In3Al3SbP5 (Cm)

In3Al3SbP5 was built from InAlSb2 (R3m) by replacing 83.3% of the Sb by P in an ordered pattern.

VASP relaxed the cell in LDA, with PBE PAW potentials (Al, P, In_d, Sb), a 450 eV cutoff, Gaussian smearing of 0.02 eV. That geometry also served for the hybrid HSE06 (VASP). A copy was also relaxed with the machine-learned potential PET-OMat-S+D3(BJ).

Computing times, on virtual CPUs of a shared server
Method | k-points | One run
LDA (VASP) | 4×4×4 | 3.4 min on 1 CPU
HSE06 (VASP) | 2×2×2 | 6.3 min on 2 CPUs
PET-OMat-S+D3(BJ) | n/a | under 1 s on 1 CPU
One run is the wall time to compute the 12-atom cell from scratch, at fixed geometry with those k-points, plus any analysis of its bands, orbitals and charges, which differs between methods.

The formation energy's elemental references include orthorhombic P.

Property | Method and value
Band gap (eV) | LDA gives 1.22, HSE06 gives 2.06
Formation energy (eV/atom) | LDA gives −0.332, PET-OMat-S+D3(BJ) gives −0.297
Volume per atom (Å³) | LDA gives 23.66, PET-OMat-S+D3(BJ) gives 24.07
Bulk modulus (GPa) | PET-OMat-S+D3(BJ) gives 69

In LDA the gap is direct in this ordered cell; the valence edge is mainly P p; the conduction edge is mainly P s and In s.

At 0 K, PET-OMat-S+D3(BJ) finds no imaginary vibration at the zone centre. Its LDA energy of mixing from InAlSb2 and InAlP2 in the R3m structure is +10 meV/atom.

The crystal is monoclinic (Cm). Its primitive cell in POSCAR format:
In3Al3SbP5
1.0
0 2.3407 -6.6134
6.0993 3.5186 0.0027
0 -7.0372 -0.0053
Al In P Sb
3 3 5 1
Direct
0.9947 0.9713 0.9958
0.9931 0.3333 0.6417
0.9947 0.6953 0.3579
0.4971 0.0014 0.5
0.5226 0.3333 0.1723
0.4971 0.6652 0.8319
0.6402 0.9923 0.8752
0.6396 0.3333 0.5477
0.6402 0.6744 0.2163
0.1106 0.0026 0.3713
0.1106 0.6641 0.702
0.1097 0.3333 0.0379